Relaxed structures: La4Zn4SiGe3

In La4Zn4SiGe3, every Zn atom was replaced by Li or Cd. Each began in the structure of La4Zn4SiGe3, and the atoms and the lattice relaxed within its symmetry.

La4Zn4SiGe3 (C2), relaxed in SG4 (VASP):
{"group": "C2", "cell": {"a": 6.021, "b": 14.619, "c": 6.021, "beta": 90.21}, "sites": [["Ge", "2a", 0, 0.0821, 0], ["Ge", "2b", 0, 0.4148, 0.5], ["Ge", "2b", 0, 0.5847, 0.5], ["La", "2a", 0, 0.4995, 0], ["La", "2b", 0, 0.9992, 0.5], ["La", "4c", 0.2498, 0.2505, 0.2499], ["Si", "2a", 0, 0.9164, 0], ["Zn", "4c", 0.2465, 0.8337, 0.2451], ["Zn", "4c", 0.248, 0.1675, 0.7495]]}

La4Zn4SiGe3 (C2), relaxed in HSE12 (our DFT code):
{"group": "C2", "cell": {"a": 6.106, "b": 14.834, "c": 6.099, "beta": 90.22}, "sites": [["Ge", "2a", 0, 0.082, 0], ["Ge", "2b", 0, 0.415, 0.5], ["Ge", "2b", 0, 0.5838, 0.5], ["La", "2a", 0, 0.5012, 0], ["La", "2b", 0, 0.9976, 0.5], ["La", "4c", 0.245, 0.7505, 0.7505], ["Si", "2a", 0, 0.9173, 0], ["Zn", "4c", 0.2272, 0.1674, 0.7287], ["Zn", "4c", 0.234, 0.3337, 0.7735]]}

La4Li4SiGe3 (C2), relaxed in r2SCAN (our DFT code):
{"group": "C2", "cell": {"a": 6.39, "b": 14.056, "c": 6.39, "beta": 90.01}, "sites": [["Ge", "2a", 0, 0.9117, 0], ["Ge", "2b", 0, 0.4088, 0.5], ["Ge", "2b", 0, 0.5912, 0.5], ["La", "2a", 0, 0.5003, 0], ["La", "2b", 0, 0.0008, 0.5], ["La", "4c", 0.249, 0.2495, 0.2482], ["Li", "4c", 0.2477, 0.8392, 0.251], ["Li", "4c", 0.2481, 0.1607, 0.7505], ["Si", "2a", 0, 0.0883, 0]]}

La4Li4SiGe3 (C2), relaxed in HSE06 (our DFT code):
{"group": "C2", "cell": {"a": 6.374, "b": 14.009, "c": 6.374, "beta": 90.03}, "sites": [["Ge", "2a", 0, 0.0889, 0], ["Ge", "2b", 0, 0.408, 0.5], ["Ge", "2b", 0, 0.5918, 0.5], ["La", "2a", 0, 0.4998, 0], ["La", "2b", 0, 0.9989, 0.5], ["La", "4c", 0.2486, 0.7506, 0.7523], ["Li", "4c", 0.247, 0.1617, 0.7481], ["Li", "4c", 0.248, 0.8386, 0.2489], ["Si", "2a", 0, 0.9109, 0]]}

La4Li4SiGe3 (C2), relaxed in HSE12 (our DFT code):
{"group": "C2", "cell": {"a": 6.377, "b": 13.99, "c": 6.377, "beta": 90.03}, "sites": [["Ge", "2a", 0, 0.0889, 0], ["Ge", "2b", 0, 0.408, 0.5], ["Ge", "2b", 0, 0.5918, 0.5], ["La", "2a", 0, 0.4996, 0], ["La", "2b", 0, 0.999, 0.5], ["La", "4c", 0.2486, 0.7506, 0.7523], ["Li", "4c", 0.2473, 0.1617, 0.7484], ["Li", "4c", 0.2477, 0.8386, 0.2493], ["Si", "2a", 0, 0.9108, 0]]}

La4Cd4SiGe3 (C2), relaxed in SG4 (VASP):
{"group": "C2", "cell": {"a": 6.204, "b": 15.478, "c": 6.2, "beta": 90.16}, "sites": [["Cd", "4c", 0.225, 0.1642, 0.7309], ["Cd", "4c", 0.2333, 0.3365, 0.7714], ["Ge", "2a", 0, 0.0754, 0], ["Ge", "2b", 0, 0.421, 0.5], ["Ge", "2b", 0, 0.58, 0.5], ["La", "2a", 0, 0.5038, 0], ["La", "2b", 0, 0.995, 0.5], ["La", "4c", 0.2388, 0.7513, 0.7492], ["Si", "2a", 0, 0.9207, 0]]}

La4Cd4SiGe3 (C2), relaxed in r2SCAN (our DFT code):
{"group": "C2", "cell": {"a": 6.294, "b": 15.602, "c": 6.292, "beta": 90.17}, "sites": [["Cd", "4c", 0.2255, 0.1644, 0.7294], ["Cd", "4c", 0.2343, 0.3364, 0.7725], ["Ge", "2a", 0, 0.0758, 0], ["Ge", "2b", 0, 0.4206, 0.5], ["Ge", "2b", 0, 0.5793, 0.5], ["La", "2a", 0, 0.5035, 0], ["La", "2b", 0, 0.9956, 0.5], ["La", "4c", 0.2415, 0.7511, 0.749], ["Si", "2a", 0, 0.9216, 0]]}

La4Cd4SiGe3 (C2), relaxed in HSE06 (our DFT code):
{"group": "C2", "cell": {"a": 6.285, "b": 15.633, "c": 6.282, "beta": 90.15}, "sites": [["Cd", "4c", 0.2224, 0.1642, 0.7269], ["Cd", "4c", 0.2306, 0.3364, 0.7752], ["Ge", "2a", 0, 0.0757, 0], ["Ge", "2b", 0, 0.4207, 0.5], ["Ge", "2b", 0, 0.5795, 0.5], ["La", "2a", 0, 0.5038, 0], ["La", "2b", 0, 0.9951, 0.5], ["La", "4c", 0.2396, 0.7514, 0.7491], ["Si", "2a", 0, 0.9213, 0]]}

La4Cd4SiGe3 (C2), relaxed in HSE12 (our DFT code):
{"group": "C2", "cell": {"a": 6.279, "b": 15.626, "c": 6.279, "beta": 90.14}, "sites": [["Cd", "4c", 0.2209, 0.6642, 0.2248], ["Cd", "4c", 0.2284, 0.8363, 0.2775], ["Ge", "2a", 0, 0.0792, 0], ["Ge", "2a", 0, 0.9205, 0], ["Ge", "2b", 0, 0.5759, 0.5], ["La", "2a", 0, 0.495, 0], ["La", "2b", 0, 0.004, 0.5], ["La", "4c", 0.2392, 0.2514, 0.249], ["Si", "2b", 0, 0.4215, 0.5]]}

La4Li4SiGe3 (C2), held on the lattice of La4Zn4SiGe3, relaxed in PBEsol (our DFT code):
{"group": "C2", "cell": {"a": 6.026, "b": 14.61, "c": 6.026, "beta": 90.22}, "sites": [["Ge", "2a", 0, 0.0864, 0], ["Ge", "2a", 0, 0.9139, 0], ["Ge", "2b", 0, 0.5839, 0.5], ["La", "2a", 0, 0.498, 0], ["La", "2b", 0, 0.9999, 0.5], ["La", "4c", 0.2475, 0.251, 0.2519], ["Li", "4c", 0.2444, 0.6629, 0.2462], ["Li", "4c", 0.25, 0.3368, 0.7478], ["Si", "2b", 0, 0.4164, 0.5]]}

La4Li4SiGe3 (C2), held on the lattice of La4Zn4SiGe3, relaxed in r2SCAN (our DFT code):
{"group": "C2", "cell": {"a": 6.109, "b": 14.746, "c": 6.106, "beta": 90.25}, "sites": [["Ge", "2a", 0, 0.0867, 0], ["Ge", "2a", 0, 0.9138, 0], ["Ge", "2b", 0, 0.5838, 0.5], ["La", "2a", 0, 0.4983, 0], ["La", "2b", 0, 0, 0.5], ["La", "4c", 0.2482, 0.2508, 0.2514], ["Li", "4c", 0.2457, 0.6617, 0.2477], ["Li", "4c", 0.2498, 0.8381, 0.2522], ["Si", "2b", 0, 0.4163, 0.5]]}

La4Li4SiGe3 (C2), held on the lattice of La4Zn4SiGe3, relaxed in HSE06 (our DFT code):
{"group": "C2", "cell": {"a": 6.111, "b": 14.82, "c": 6.104, "beta": 90.24}, "sites": [["Ge", "2a", 0, 0.0869, 0], ["Ge", "2a", 0, 0.9136, 0], ["Ge", "2b", 0, 0.5838, 0.5], ["La", "2a", 0, 0.4986, 0], ["La", "2b", 0, 0.9994, 0.5], ["La", "4c", 0.2485, 0.2509, 0.2514], ["Li", "4c", 0.2469, 0.6618, 0.2489], ["Li", "4c", 0.2491, 0.3381, 0.748], ["Si", "2b", 0, 0.416, 0.5]]}

La4Li4SiGe3 (C2), held on the lattice of La4Zn4SiGe3, relaxed in HSE12 (our DFT code):
{"group": "C2", "cell": {"a": 6.107, "b": 14.833, "c": 6.099, "beta": 90.21}, "sites": [["Ge", "2a", 0, 0.0838, 0], ["Ge", "2b", 0, 0.4136, 0.5], ["Ge", "2b", 0, 0.5869, 0.5], ["La", "2a", 0, 0.4994, 0], ["La", "2b", 0, 0.9987, 0.5], ["La", "4c", 0.2485, 0.7508, 0.7513], ["Li", "4c", 0.2473, 0.1617, 0.7492], ["Li", "4c", 0.2492, 0.8383, 0.248], ["Si", "2a", 0, 0.916, 0]]}
